Relaxed structures: CoCuSn2

Films of CoCuSn2 with (10-10) faces were cut to different thicknesses. Each has the bulk's composition, and bare surfaces. The in-plane lattice was held at the bulk's, and all atoms relaxed.

CoCuSn2 (P-3m1), relaxed in r2SCAN (VASP):
{"group": "P-3m1", "cell": {"a": 4.001, "c": 5.079}, "sites": [["Co", "1a", 0, 0, 0], ["Cu", "1b", 0, 0, 0.5], ["Sn", "2d", "1/3", "2/3", 0.2268]]}

The (10-10) surface of CoCuSn2 (P-3m1), 3.4 Å film, spin-polarized, relaxed in r2SCAN (VASP):
4
Lattice="4.0008 0 0 0 5.0791 0 0 0 15.2939" pbc="T T F"
Sn 0 1.266 6.606
Co 2 0 7.647
Cu 2 2.54 7.647
Sn 0 3.813 8.688

The (10-10) surface of CoCuSn2 (P-3m1), 3.4 Å film, spin-polarized, relaxed in PBEsol (VASP):
4
Lattice="3.9775 0 0 0 5.0448 0 0 0 15.2939" pbc="T T F"
Sn 0 1.182 6.704
Co 1.989 0 7.647
Cu 1.989 2.522 7.647
Sn 0 3.863 8.59

The (10-10) surface of CoCuSn2 (P-3m1), 6.9 Å film, relaxed in r2SCAN (VASP):
8
Lattice="4.0008 0 0 0 5.0791 0 0 0 18.7348" pbc="T T F"
Sn 0 1.281 6.662
Co 2 0.193 7.706
Cu 2 2.673 7.692
Sn 0 3.991 8.675
Sn 2 1.088 10.06
Cu 0 2.407 11.043
Co 0 4.886 11.029
Sn 2 3.798 12.073

The (10-10) surface of CoCuSn2 (P-3m1), 10.3 Å film, relaxed in r2SCAN (VASP):
12
Lattice="4.0008 0 0 0 5.0791 0 0 0 22.1756" pbc="T T F"
Sn 0 1.223 6.625
Co 2 0.095 7.646
Cu 2 2.635 7.643
Sn 0 3.945 8.749
Sn 2 1.15 9.934
Co 0 0 11.088
Cu 0 2.54 11.088
Sn 2 3.929 12.241
Sn 0 1.134 13.427
Cu 2 2.444 14.532
Co 2 4.985 14.53
Sn 0 3.856 15.55

The (10-10) surface of CoCuSn2 (P-3m1), 13.8 Å film, relaxed in r2SCAN (VASP):
16
Lattice="4.0008 0 0 0 5.0791 0 0 0 25.6165" pbc="T T F"
Sn 0 1.252 6.649
Co 2 0.118 7.644
Cu 2 2.645 7.648
Sn 0 3.956 8.713
Sn 2 1.133 9.954
Cu 0 2.55 11.049
Co 0 5.041 11.079
Sn 2 3.916 12.264
Sn 0 1.163 13.353
Co 2 0.038 14.537
Cu 2 2.529 14.568
Sn 0 3.946 15.663
Sn 2 1.123 16.904
Cu 0 2.434 17.968
Co 0 4.961 17.973
Sn 2 3.828 18.968
